Orthorhombic TaNbAsBi from first principles

TaNbAsBi was derived from TaNbAsP (Pmm2; itself made from NbP by substitution) by replacing P by Bi.

Structure relaxed by r2SCAN in our DFT code. Relaxed separately: the hybrid HSE06 (our DFT code), PBEsol (our DFT code) and the machine-learned potential PET-OMAD-S.

Computing times, on virtual CPUs of a shared Intel Xeon server
Method | k-points | One run
r2SCAN (our DFT code) | 7×7×2 | 2.2 min on 1 CPU
r2SCAN (VASP) | 7×7×2 | not given
PBEsol (our DFT code) | 7×7×2 | 84 s on 1 CPU
SCAN (VASP) | 7×7×2 | not given
HSE06 (our DFT code) | 7×7×2 | 2.9 min on 2 CPUs
PET-OMAD-S | n/a | under 1 s on 1 CPU
PBEsol+DMFT (w2dynamics) | 10×10×4 | not given
One run is the wall time to compute the 8-atom cell from scratch, at fixed geometry with those k-points, plus any analysis of its bands, orbitals and charges, which differs between methods. DMFT's k-points and times are for primitive cells, which can have fewer atoms, and one run covers its bands and all the iterations of its loop.

The crystal is orthorhombic (Pmm2). Its primitive cell in POSCAR format:
TaNbAsBi
1.0
0 3.613 0
3.6017 0 0
0 0 -12.4299
Bi As Nb Ta
2 2 2 2
Direct
0 0 0.0736
0.5 0 0.3458
0.5 0.5 0.5922
0 0.5 0.8222
0 0.5 0.2506
0.5 0 0.7484
0 0 0.5256
0.5 0.5 0.9722

Property | r2SCAN | HSE06 | PBEsol | PET-OMAD-S
Formation energy (eV/atom) | −0.095 | −0.167 | −0.093 | −0.108
Volume per atom (Å³) | 20.22 | 19.87 | 19.76 | 19.80
Bulk modulus (GPa) | n/a | n/a | 148 | 141
Shear modulus (GPa) | n/a | n/a | 69 | 62
Debye temperature from elasticity (K) | n/a | n/a | 299 | 284
Highest TO phonon at Γ (cm⁻¹) | 249 | 260 | 251 | 252

It has no band gap in r2SCAN. It has none in HSE06 either. Dynamical mean-field theory (PBEsol+DMFT in w2dynamics; U = 3.1 eV and J = 0.48 eV on Nb d; a static U of 2 eV on As p) describes the paramagnet at 600 K. Such results depend on U and J, and some true Mott insulators stay metals. The paramagnet is a Fermi liquid. It has a mass enhancement of 1.1 and no large unscreened d moment.

At 0 K, r2SCAN finds no imaginary vibration at the zone centre.